Y6Mg3ZnGa2 (Cm)

This crystal was built from Y3Zn2Ga (P-3m1) by replacing 75% of the Zn by Mg in an ordered pattern.

How was it computed?
Structure relaxed by r2SCAN in a DFT program. Relaxed separately: the hybrid HSE06 and PBEsol.

Computing times, on virtual CPUs of a shared AMD EPYC server
Method | k-points | One run
r2SCAN | 7×7×7 | 2.6 min on 2 CPUs
PBEsol | 7×7×7 | 3 min on 1 CPU
HSE06 | 7×7×7 | 1.7 min on 16 CPUs
One run is the wall time to compute the 12-atom cell from scratch, at fixed geometry with those k-points, plus any analysis of its bands, orbitals and charges, which differs between methods.

HSE06 tends to make a metal's bands too wide and its moments too large, so a GGA is often nearer to measurement. The density of states is a broadened average over interpolated bands, and can be 20% or more from the value at the Fermi level itself.

Where are the atoms?
The crystal is monoclinic (Cm). Its primitive cell in extended XYZ format, in Å:
12
Lattice="2.5852 4.4777 0 -5.1901 0.0114 6.4116 5.1739 -0.002 6.3984" pbc="T T T"
Zn -2.62 1.513 5.604
Mg 2.589 1.49 5.502
Mg 5.106 3.022 7.349
Mg 0.045 2.959 7.448
Ga 2.647 4.442 3.149
Ga -0.065 0.037 9.424
Y -2.526 4.444 6.301
Y -0.099 0.057 6.261
Y 2.634 1.464 8.735
Y 2.532 1.523 2.203
Y -0.097 3.041 4.256
Y 0.085 2.936 10.634

What does the calculation predict?
Property | r2SCAN | HSE06 | PBEsol
Formation energy (eV/atom) | −0.369 | −0.380 | −0.332
Volume per atom (Å³) | 24.79 | 24.90 | 23.88
Bulk modulus (GPa) | 55 | n/a | 56
Density of states within 0.4 eV of E_F (states/eV per atom) | 0.72 | 0.59 | 0.82
Shear modulus (GPa) | 33 | n/a | 31
Debye temperature from elasticity (K) | 307 | n/a | 295

It has no band gap in r2SCAN, and the states at the Fermi level are mainly Y d. It has none in HSE06 either.

What is known of its stability?
At 0 K, PBEsol finds no imaginary vibration at the zone centre. Its r2SCAN energy of mixing from Y3Zn2Ga and Y3Mg2Ga in the P-3m1 structure is −5 meV/atom.